Cr2OSI2 (Pmm2)

This crystal was built from Cr2OSBr2 (Pmm2; itself made from CrSBr by substitution) by replacing Br by I.

Structure relaxed by r2SCAN+rVV10 in the program VASP. Also run on that structure: the hybrid HSEsol (VASP) and SCAN (VASP). Relaxed separately: rev-vdW-DF2 (VASP).

Computing times, on virtual CPUs of a shared Intel Xeon server
Method | k-points | One run
r2SCAN+rVV10 (VASP) | 8×6×3 | 3.7 min on 4 CPUs
rev-vdW-DF2 (VASP) | 8×6×3 | 2.8 min on 4 CPUs
SCAN (VASP) | 8×6×3 | 13 min on 1 CPU
HSEsol (VASP) | 4×3×2 | 6.2 min on 4 CPUs
One run is the wall time to compute the 6-atom cell from scratch, at fixed geometry with those k-points, plus any analysis of its bands, orbitals and charges, which differs between methods.

A machine-learned potential finds that this structure, once disturbed, distorts and gains at least 56 meV per atom. Spin-orbit coupling is left out of the properties listed below, though the crystal holds I. The formation energy's elemental references include the I2 molecule and the S8 molecule. The spins were started parallel, and another order may lie lower.

Orthorhombic, Pmm2 (No. 25), with a = 3.557 Å, b = 4.418 Å, c = 8.857 Å
O 1a (0, 0, 0.044)
S 1d (1/2, 1/2, 0.936)
Cr 1c (1/2, 0, 0.906), 1b (0, 1/2, 0.105)
I 1a (0, 0, 0.677), 1d (1/2, 1/2, 0.332)

Cr has 2 I at 2.69 to 2.70, 2 O at 2.16 to 2.27 and 2 S at 2.23 to 2.32 Å.

Property | r2SCAN+rVV10 | HSEsol | rev-vdW-DF2 | SCAN
Band gap (eV) | 0.58 | 1.36 | 0.07 | 1.02
Formation energy (eV/atom) | −1.137 | n/a | n/a | n/a
Spin moment per atom (μB) | 1.00 | 1.00 | 1.00 | 1.00
Volume per atom (Å³) | 23.20 | n/a | 22.95 | n/a

In r2SCAN+rVV10 the valence edge is mainly Cr d and I p; the conduction edge is mainly Cr d.